Al4B4P5As3 (P3m1)

The starting structure is that of BP (P6_3mc), with 1/2 of the B replaced by Al and 3/8 of the P replaced by As in one ordered arrangement.

Method
We optimised the atoms and lattice with plane-wave PBE in VASP, keeping the symmetry. We then ran the hybrid HSE06 (VASP) on the result. For comparison we relaxed it with the machine-learned potential MACE-MPA-0.

Computing times, on virtual CPUs of a shared server
Method | k-points | One run
PBE (VASP) | 8×8×1 | 1.8 min on 1 CPU
r2SCAN (VASP) | 8×8×1 | 16 min on 1 CPU
HSE06 (VASP) | 4×4×1 | 13 min on 1 CPU
MACE-MPA-0 | n/a | under 1 s on 1 CPU
One run is the wall time to compute the 16-atom cell from scratch, at fixed geometry with those k-points, plus any analysis of its bands, orbitals and charges, which differs between methods.

The formation energy's elemental references include orthorhombic P.

Properties
Property | Method and value
Band gap (eV) | PBE gives 0.00, HSE06 gives 0.55
Formation energy (eV/atom) | PBE gives −0.138, MACE-MPA-0 gives −0.150
Volume per atom (Å³) | PBE gives 16.95, MACE-MPA-0 gives 16.93
Bulk modulus (GPa) | MACE-MPA-0 gives 96

It has no band gap in PBE.

Stability
At 0 K, MACE-MPA-0 finds no imaginary vibration in a supercell of 64 atoms.

Structure
Trigonal, P3m1 (No. 156), with a = 3.583 Å, c = 24.404 Å
B 1c (2/3, 1/3, 0.1365), 1b (1/3, 2/3, 0.0213), 1c (2/3, 1/3, 0.3506), 1b (1/3, 2/3, 0.2439)
Al 1c (2/3, 1/3, 0.6174), 1b (1/3, 2/3, 0.4816), 1c (2/3, 1/3, 0.8983), 1b (1/3, 2/3, 0.7622)
P 1c (2/3, 1/3, 0.2179), 1b (1/3, 2/3, 0.3257), 1b (1/3, 2/3, 0.5778), 1c (2/3, 1/3, 0.9964), 1b (1/3, 2/3, 0.8584)
As 1b (1/3, 2/3, 0.1081), 1c (2/3, 1/3, 0.4366), 1c (2/3, 1/3, 0.7172)